Relaxed structures: PtSTe

In PtSTe, every Pt atom was replaced by Nb, Hf or W. Each began in the structure of PtSTe, and the atoms and the lattice relaxed within its symmetry.

PtSTe (F-43m), relaxed in PBEsol (our DFT code):
{"group": "F-43m", "cell": {"a": 10.582}, "sites": [["Pt", "16e", 0.1184, 0.1184, 0.1184], ["S", "16e", 0.1077, 0.1077, 0.8923], ["Te", "16e", 0.131, 0.131, 0.369]]}

PtSTe (F-43m), relaxed in AM05 (VASP):
{"group": "F-43m", "cell": {"a": 10.615}, "sites": [["Pt", "16e", 0.1317, 0.1317, 0.3683], ["S", "16e", 0.1433, 0.1433, 0.1433], ["Te", "16e", 0.1177, 0.1177, 0.6177]]}

PtSTe (F-43m), relaxed in mBEEF (VASP):
{"group": "F-43m", "cell": {"a": 10.628}, "sites": [["Pt", "16e", 0.1313, 0.1313, 0.3687], ["S", "16e", 0.1434, 0.1434, 0.1434], ["Te", "16e", 0.1155, 0.1155, 0.6155]]}

PtSTe (F-43m), relaxed in r2SCAN0 (our DFT code):
{"group": "F-43m", "cell": {"a": 10.566}, "sites": [["Pt", "16e", 0.1185, 0.1185, 0.1185], ["S", "16e", 0.1082, 0.1082, 0.8918], ["Te", "16e", 0.1319, 0.1319, 0.3681]]}

NbSTe (F-43m), relaxed in PBEsol (our DFT code):
{"group": "F-43m", "cell": {"a": 10.462}, "sites": [["Nb", "16e", 0.0991, 0.0991, 0.0991], ["S", "16e", 0.128, 0.128, 0.872], ["Te", "16e", 0.1282, 0.1282, 0.3718]]}

NbSTe (F-43m), relaxed in AM05 (VASP):
{"group": "F-43m", "cell": {"a": 10.518}, "sites": [["Nb", "16e", 0.151, 0.151, 0.349], ["S", "16e", 0.1225, 0.1225, 0.1225], ["Te", "16e", 0.1205, 0.1205, 0.6205]]}

NbSTe (F-43m), relaxed in r2SCAN (our DFT code):
{"group": "F-43m", "cell": {"a": 10.64}, "sites": [["Nb", "16e", 0.1512, 0.1512, 0.3488], ["S", "16e", 0.1242, 0.1242, 0.1242], ["Te", "16e", 0.1206, 0.1206, 0.6206]]}

NbSTe (F-43m), relaxed in mBEEF (VASP):
{"group": "F-43m", "cell": {"a": 10.643}, "sites": [["Nb", "16e", 0.1521, 0.1521, 0.3479], ["S", "16e", 0.125, 0.125, 0.125], ["Te", "16e", 0.1174, 0.1174, 0.6174]]}

NbSTe (F-43m), relaxed in HSE06 (our DFT code):
{"group": "F-43m", "cell": {"a": 10.574}, "sites": [["Nb", "16e", 0.1514, 0.1514, 0.3486], ["S", "16e", 0.1241, 0.1241, 0.1241], ["Te", "16e", 0.1204, 0.1204, 0.6204]]}

HfSTe (F-43m), relaxed in PBEsol (our DFT code):
{"group": "F-43m", "cell": {"a": 10.868}, "sites": [["Hf", "16e", 0.1177, 0.1177, 0.1177], ["S", "16e", 0.1152, 0.1152, 0.8848], ["Te", "16e", 0.1181, 0.1181, 0.3819]]}

HfSTe (F-43m), relaxed in AM05 (VASP):
{"group": "F-43m", "cell": {"a": 10.896}, "sites": [["Hf", "16e", 0.1174, 0.1174, 0.1174], ["S", "16e", 0.1144, 0.1144, 0.8856], ["Te", "16e", 0.119, 0.119, 0.381]]}

HfSTe (F-43m), relaxed in mBEEF (VASP):
{"group": "F-43m", "cell": {"a": 11.07}, "sites": [["Hf", "16e", 0.117, 0.117, 0.117], ["S", "16e", 0.1122, 0.1122, 0.8878], ["Te", "16e", 0.1226, 0.1226, 0.3774]]}

HfSTe (F-43m), relaxed in r2SCAN0 (our DFT code):
{"group": "F-43m", "cell": {"a": 11.101}, "sites": [["Hf", "16e", 0.1185, 0.1185, 0.1185], ["S", "16e", 0.1122, 0.1122, 0.8878], ["Te", "16e", 0.1215, 0.1215, 0.3785]]}

HfSTe (F-43m), relaxed in HSE06 (our DFT code):
{"group": "F-43m", "cell": {"a": 11.069}, "sites": [["Hf", "16e", 0.1177, 0.1177, 0.1177], ["S", "16e", 0.1129, 0.1129, 0.8871], ["Te", "16e", 0.1206, 0.1206, 0.3794]]}

WSTe (F-43m), relaxed in PBEsol (our DFT code):
{"group": "F-43m", "cell": {"a": 10.154}, "sites": [["S", "16e", 0.1302, 0.1302, 0.8698], ["Te", "16e", 0.128, 0.128, 0.372], ["W", "16e", 0.098, 0.098, 0.098]]}

WSTe (F-43m), relaxed in AM05 (VASP):
{"group": "F-43m", "cell": {"a": 10.159}, "sites": [["S", "16e", 0.1299, 0.1299, 0.8701], ["Te", "16e", 0.1291, 0.1291, 0.3709], ["W", "16e", 0.0975, 0.0975, 0.0975]]}

WSTe (F-43m), relaxed in mBEEF (VASP):
{"group": "F-43m", "cell": {"a": 10.245}, "sites": [["S", "16e", 0.1282, 0.1282, 0.8718], ["Te", "16e", 0.1315, 0.1315, 0.3685], ["W", "16e", 0.0968, 0.0968, 0.0968]]}

WSTe (F-43m), relaxed in HSE06 (our DFT code):
{"group": "F-43m", "cell": {"a": 10.231}, "sites": [["S", "16e", 0.1291, 0.1291, 0.8709], ["Te", "16e", 0.13, 0.13, 0.37], ["W", "16e", 0.0969, 0.0969, 0.0969]]}

NbSTe (F-43m), held on the lattice of PtSTe, relaxed in PBEsol (our DFT code):
{"group": "F-43m", "cell": {"a": 10.583}, "sites": [["Nb", "16e", 0.1513, 0.1513, 0.3487], ["S", "16e", 0.1238, 0.1238, 0.1238], ["Te", "16e", 0.12, 0.38, 0.88]]}

NbSTe (F-43m), held on the lattice of PtSTe, relaxed in AM05 (VASP):
{"group": "F-43m", "cell": {"a": 10.617}, "sites": [["Nb", "16e", 0.1514, 0.1514, 0.3486], ["S", "16e", 0.1239, 0.1239, 0.1239], ["Te", "16e", 0.1188, 0.1188, 0.6188]]}

NbSTe (F-43m), held on the lattice of PtSTe, relaxed in r2SCAN (our DFT code):
{"group": "F-43m", "cell": {"a": 10.652}, "sites": [["Nb", "16e", 0.0988, 0.0988, 0.0988], ["S", "16e", 0.1256, 0.1256, 0.8744], ["Te", "16e", 0.1296, 0.1296, 0.3704]]}

NbSTe (F-43m), held on the lattice of PtSTe, relaxed in mBEEF (VASP):
{"group": "F-43m", "cell": {"a": 10.629}, "sites": [["Nb", "16e", 0.098, 0.098, 0.098], ["S", "16e", 0.1252, 0.1252, 0.8748], ["Te", "16e", 0.1323, 0.1323, 0.3677]]}

NbSTe (F-43m), held on the lattice of PtSTe, relaxed in HSE06 (our DFT code):
{"group": "F-43m", "cell": {"a": 10.627}, "sites": [["Nb", "16e", 0.0984, 0.0984, 0.0984], ["S", "16e", 0.1252, 0.1252, 0.8748], ["Te", "16e", 0.1304, 0.1304, 0.3696]]}
